Crystal record: NaAlHf2O6 (R3)

NaAlHf2O6 was built from LiFePb2O6 (R3) by replacing Li by Na, then replacing Fe by Al, then replacing Pb by Hf.

HSE06: hybrid DFT (our DFT code), gave the structure
G0W0@HSE06: many-body GW (VASP), at the HSE06 geometry
r2SCAN: meta-GGA DFT (our DFT code), relaxed for itself

Computing times, on virtual CPUs of a shared AMD EPYC server
Method | k-points | One run
HSE06 (our DFT code) | 5×5×5 | 65 s on 2 CPUs
r2SCAN (our DFT code) | 5×5×5 | 36 s on 1 CPU
r2SCAN+rVV10 (our DFT code) | 5×5×5 | 18 s on 1 CPU
HISS+SOC (our DFT code) | 3×3×3 | 2.6 min on 2 CPUs
G0W0@HSE06 (VASP) | 3×3×3 | not given
evGW0@PBEsol (VASP) | 3×3×3 | not given
G0W0+BSE (VASP) | 5×5×5 | not given
One run is the wall time to compute the 10-atom cell from scratch, at fixed geometry with those k-points, plus any analysis of its bands, orbitals and charges, which differs between methods. Semilocal runs correct the energies, forces and stresses of HISS+SOC (our DFT code) for a coarse k-mesh, and a single run's time leaves them out. The time of a method with +BSE in its name includes its semilocal bands and screening, but not the run whose gap it borrows.

The G0W0@HSE06 gap is rough, as its basis and k-mesh aren't fully converged.

Method | Band gap (eV) | Formation energy (eV/atom) | Volume per atom (Å³) | Harmonic-mean electron mass (m_e)
HSE06 | 6.83 | −3.168 | 11.49 | n/a
G0W0@HSE06 | 7.63 | n/a | n/a | n/a
r2SCAN | 5.67 | −3.327 | 11.46 | 1.590

In HSE06 the gap is indirect. The self-consistent evGW0@PBEsol in the program VASP gives a band gap of 7.26 eV. Excitons were added by the Bethe-Salpeter equation (G0W0+BSE, in VASP), on r2SCAN bands moved rigidly to the gap of G0W0@HSE06. In tests, such excitons' binding energies lay 10 to 90% above those of published calculations. The ions are held still. In a polar crystal their screening weakens the real binding, at times severalfold if it is well under 1 eV. The equation's k-mesh and limited bands can put its refractive index 5% off, or 10% near the absorption edge. Too narrow a borrowed gap puts the excitons too low by as much, and an index too high. In G0W0+BSE, the lowest direct exciton's binding energy is 1.14 eV, the lowest bright exciton's energy is 6.57 eV and the mean refractive index at 589 nm is 1.92. The binding energy counts from the smallest direct gap, and that exciton is bright.

At 0 K, HSE06 finds no imaginary vibration at the zone centre.

The crystal is trigonal (R3). Its primitive cell in POSCAR format:
NaAlHf2O6
1.0
2.637 1.5225 4.7682
-2.637 1.5225 4.7682
0 -3.0449 4.7682
Na O Al Hf
1 6 1 2
Direct
0.0091 0.0091 0.0091
0.0883 0.6354 0.4361
0.6354 0.4361 0.0883
0.4361 0.0883 0.6354
0.2188 0.5462 0.8605
0.5462 0.8605 0.2188
0.8605 0.2188 0.5462
0.4789 0.4789 0.4789
0.7865 0.7865 0.7865
0.2775 0.2775 0.2775

Na has 6 O at 2.21 to 2.61 Å; Hf has 6 O at 2.00 to 2.18 Å; Al has 6 O at 1.92 to 1.97 Å.